Relaxed structures: Pb2CdS3

One point defect at a time was put into Pb2CdS3: Cd vacancy; Pb vacancy; Cd-on-Pb antisite. The perfect cell has 24 atoms. Its lattice was held, and the atoms relaxed.

A neutral Cd vacancy in Pb2CdS3 (P-3m1), 24-atom cell, relaxed in r2SCAN:
{"group": "P-3m1", "cell": {"a": 8.195, "c": 10.062}, "sites": [["Cd", "3e", 0, 0.5, 0], ["Pb", "2d", "1/3", "2/3", 0.322], ["Pb", "6i", 0.1651, 0.3302, 0.6799], ["S", "1b", 0, 0, 0.5], ["S", "2d", "1/3", "2/3", 0.8563], ["S", "3f", 0, 0.5, 0.5], ["S", "6i", 0.1796, 0.3591, 0.1573]]}

A neutral Cd vacancy in Pb2CdS3 (P-3m1), 24-atom cell, relaxed in PBEsol:
{"group": "P-3m1", "cell": {"a": 8.115, "c": 9.916}, "sites": [["Cd", "3e", 0, 0.5, 0], ["Pb", "2d", "1/3", "2/3", 0.3233], ["Pb", "6i", 0.1651, 0.3302, 0.6802], ["S", "1b", 0, 0, 0.5], ["S", "2d", "1/3", "2/3", 0.8572], ["S", "3f", 0, 0.5, 0.5], ["S", "6i", 0.1791, 0.3581, 0.1558]]}

A neutral Pb vacancy in Pb2CdS3 (P-3m1), 24-atom cell, relaxed in r2SCAN:
{"group": "P3m1", "cell": {"a": 8.195, "c": 10.062}, "sites": [["Cd", "1b", "1/3", "2/3", 0.9839], ["Cd", "3d", 0.327, 0.1635, 0.9943], ["Pb", "1c", "2/3", "1/3", 0.3221], ["Pb", "3d", 0.0012, 0.5006, 0.679], ["Pb", "3d", 0.1655, 0.3309, 0.3268], ["S", "1a", 0, 0, 0.1507], ["S", "1b", "1/3", "2/3", 0.5041], ["S", "1c", "2/3", "1/3", 0.8537], ["S", "3d", 0.1701, 0.3403, 0.8645], ["S", "3d", 0.3581, 0.179, 0.485], ["S", "3d", 0.5108, 0.0216, 0.1533]]}

A neutral Pb vacancy in Pb2CdS3 (P-3m1), 24-atom cell, relaxed in PBEsol:
{"group": "P3m1", "cell": {"a": 8.115, "c": 9.916}, "sites": [["Cd", "1b", "1/3", "2/3", 0.9928], ["Cd", "3d", 0.327, 0.1635, 0.9942], ["Pb", "1c", "2/3", "1/3", 0.322], ["Pb", "3d", 0.0015, 0.5008, 0.6793], ["Pb", "3d", 0.1653, 0.3306, 0.3277], ["S", "1a", 0, 0, 0.149], ["S", "1b", "1/3", "2/3", 0.5034], ["S", "1c", "2/3", "1/3", 0.8549], ["S", "3d", 0.1708, 0.3415, 0.8627], ["S", "3d", 0.3509, 0.1754, 0.4886], ["S", "3d", 0.5052, 0.0103, 0.148]]}

A neutral Cd-on-Pb antisite in Pb2CdS3 (P-3m1), 24-atom cell, relaxed in r2SCAN:
{"group": "P3m1", "cell": {"a": 8.195, "c": 10.062}, "sites": [["Cd", "1a", 0, 0, 0.6782], ["Cd", "1b", "1/3", "2/3", 0.001], ["Cd", "3d", 0.3303, 0.1651, 0.9978], ["Pb", "1c", "2/3", "1/3", 0.3222], ["Pb", "3d", 0.1653, 0.3307, 0.3279], ["Pb", "3d", 0.5003, 0.0006, 0.6769], ["S", "1a", 0, 0, 0.1456], ["S", "1b", "1/3", "2/3", 0.4994], ["S", "1c", "2/3", "1/3", 0.8536], ["S", "3d", 0.1594, 0.3189, 0.8471], ["S", "3d", 0.3185, 0.1592, 0.5074], ["S", "3d", 0.5011, 0.0023, 0.1429]]}

A neutral Cd-on-Pb antisite in Pb2CdS3 (P-3m1), 24-atom cell, relaxed in PBEsol:
{"group": "P3m1", "cell": {"a": 8.115, "c": 9.916}, "sites": [["Cd", "1a", 0, 0, 0.6784], ["Cd", "1b", "1/3", "2/3", 0.9995], ["Cd", "3d", 0.3312, 0.1656, 0.9981], ["Pb", "1c", "2/3", "1/3", 0.3256], ["Pb", "3d", 0.1657, 0.3313, 0.3263], ["Pb", "3d", 0.5001, 0.0002, 0.677], ["S", "1a", 0, 0, 0.1447], ["S", "1b", "1/3", "2/3", 0.4997], ["S", "1c", "2/3", "1/3", 0.8551], ["S", "3d", 0.159, 0.3181, 0.8478], ["S", "3d", 0.3189, 0.1594, 0.5074], ["S", "3d", 0.5008, 0.0016, 0.1425]]}
